Crystal record: Pt2Se3 (Cmcm)

This crystal was built from Pd2Se3 (Cmcm) by replacing Pd by Pt.

Method
The geometry is from r2SCAN+rVV10 (VASP, 500 eV cutoff) under symmetry constraints. Single-point runs followed with the hybrid HSE06 (VASP) and TASK (VASP). Values from rev-vdW-DF2 (VASP) follow a separate relaxation.

Computing times, on virtual CPUs of a shared Intel Xeon server
Method | k-points | One run
r2SCAN+rVV10 (VASP) | 6×6×5 | 2.1 min on 16 CPUs
rev-vdW-DF2 (VASP) | 6×6×5 | 98 s on 6 CPUs
r2SCAN (VASP) | 6×6×5 | 6.1 min on 4 CPUs
TASK (VASP) | 6×6×5 | 3.7 min on 2 CPUs
HSE06 (VASP) | 6×6×6 | 47 min on 16 CPUs
One run is the wall time to compute the 10-atom cell from scratch, at fixed geometry with those k-points, plus any analysis of its bands, orbitals and charges, which differs between methods. HSE06 (VASP) takes its exact exchange from every second k-point along each axis.

Optical values are for the mean permittivity over polarisations, from direct transitions, broadened by 0.1 eV or more, and lack excitons, local fields and phonons. They have a k-mesh of their own (8×8×8), which can leave them a few per cent off. Free electrons have Gaussian fillings of 0.2 eV here, and an assumed damping of 0.1 eV. In tests on known metals, the reflectance of orange or red light was typically 5 points off, but up to 30 in coloured ones such as copper and gold. In tests on known crystals, the index and extinction at 193 nm were typically 0.1 off, and at times 0.6. HSE06 tends to make a metal's bands too wide and its moments too large, so a GGA is often nearer to measurement. TASK is a meta-GGA for band gaps, whose exchange depends strongly on the kinetic energy density, with LDA correlation. The density of states is a broadened average over interpolated bands, and can be 20% or more from the value at the Fermi level itself.

Properties
Property | r2SCAN+rVV10 | HSE06 | rev-vdW-DF2 | TASK
Formation energy (eV/atom) | −0.240 | n/a | −0.173 | n/a
Volume per atom (Å³) | 23.42 | n/a | 23.42 | n/a
Reflectance at 589 nm (%) | 36.9 | n/a | 42.5 | 33.8
Refractive index at 589 nm | 3.16 | n/a | 3.48 | 3.04
Extinction coefficient at 193 nm | 1.71 | n/a | 1.75 | 1.79
Density of states at E_F (states/eV per atom) | 0.25 | 0.17 | 0.29 | 0.24

It has no band gap in r2SCAN+rVV10, and the states at the Fermi level are mainly Pt d and Se p. It has none in HSE06 either.

Structure
The crystal is orthorhombic, Cmcm (No. 63), with a = 5.588 Å, b = 13.015 Å, c = 6.441 Å. Its sites are Se 4c (0, 0.1468, 1/4), 8g (0.238, 0.3922, 1/4); Pt 8d (1/4, 1/4, 0).